Trigonal In7P4As3 from first principles

The starting structure is that of InP (F-43m), with 3/7 of the P replaced by As in one ordered arrangement.

Method
The geometry is from PBE (VASP, 450 eV cutoff) under symmetry constraints. Single-point runs followed with LAK (VASP). Values from the machine-learned potential PET-OMat-S follow a separate relaxation.

Computing times, on virtual CPUs of a shared server
Method | k-points | One run
PBE (VASP) | 7×7×7 | 3.7 min on 8 CPUs
LAK (VASP) | 7×7×7 | 20 min on 12 CPUs
PET-OMat-S | n/a | under 1 s on 1 CPU
One run is the wall time to compute the 14-atom cell from scratch, at fixed geometry with those k-points, plus any analysis of its bands, orbitals and charges, which differs between methods.

The formation energy's elemental references include orthorhombic P.

Structure
The crystal is trigonal (R3m). Its primitive cell in POSCAR format:
In7P4As3
1.0
-4.2826 0 0
2.1413 -3.7089 0
2.1413 1.2363 24.4841
P As In
4 3 7
Direct
0.928 0.964 0.892
0.0701 0.5351 0.6052
0.6439 0.8219 0.4658
0.786 0.393 0.179
0.4994 0.2497 0.7491
0.2153 0.1077 0.323
0.3574 0.6787 0.036
0.9984 0.9992 0.9975
0.5722 0.2861 0.8583
0.1404 0.5702 0.7107
0.7143 0.8571 0.5714
0.2881 0.144 0.4321
0.8563 0.4282 0.2845
0.4302 0.7151 0.1452

Properties
Band gap (eV): PBE gives 0.00, LAK gives 0.80
Formation energy (eV/atom): PBE gives −0.229, PET-OMat-S gives −0.225
Volume per atom (Å³): PBE gives 27.78, PET-OMat-S gives 27.79
Bulk modulus (GPa): PET-OMat-S gives 53

It has no band gap in PBE.

Stability
At 0 K, PET-OMat-S finds no imaginary vibration in a supercell of 56 atoms.